Crystal record: AuSn2In2 (C222)

AuSn2In2 was built from AuSn2Sb2 (C222; itself made from AuSn4 by substitution) by replacing Sb by In.

How was it computed?
The DFT code relaxed the cell in r2SCAN, with the DFT code's soft PAW datasets, plane waves to 500 eV, Gaussian smearing of 0.1 eV. A copy was also relaxed with PBEsol, the machine-learned potential SevenNet-l3i5 and r2SCAN+D3(BJ).

Computing times, on virtual CPUs of a shared Intel Xeon (Granite Rapids) server
Method | k-points | One run
r2SCAN | 6×6×5 | 3.4 min on 2 CPUs
PBEsol | 6×6×5 | 4 min on 1 CPU
r2SCAN+D3(BJ) | 6×6×5 | 1.9 min on 2 CPUs
SevenNet-l3i5 | n/a | under 1 s on 1 CPU
One run is the wall time to compute the 10-atom cell from scratch, at fixed geometry with those k-points, plus any analysis of its bands, orbitals and charges, which differs between methods.

The density of states is a broadened average over interpolated bands, and can be 20% or more from the value at the Fermi level itself.

Where are the atoms?
{"space_group": "C222 (No. 21)", "abc_angstrom": [6.582, 11.844, 6.427], "angles": [90, 90, 90], "sites": [["Sn", "8l", 0.168, 0.1305, 0.6665], ["In", "8l", 0.3322, 0.1324, 0.1666], ["Au", "2a", 0, 0, 0], ["Au", "2c", 0, 0.5, 0.5]]}

What does the calculation predict?
Property | r2SCAN | PBEsol | SevenNet-l3i5 | r2SCAN+D3(BJ)
Formation energy (eV/atom) | −0.081 | −0.136 | −0.111 | n/a
Volume per atom (Å³) | 25.05 | 24.42 | 25.97 | 24.53
Density of states at E_F (states/eV per atom) | 0.35 | 0.38 | n/a | 0.34

It has no band gap in r2SCAN, and the states at the Fermi level are mainly Sn p and In p.

What is known of its stability?
At 0 K, SevenNet-l3i5 finds almost no stiffness against one strain.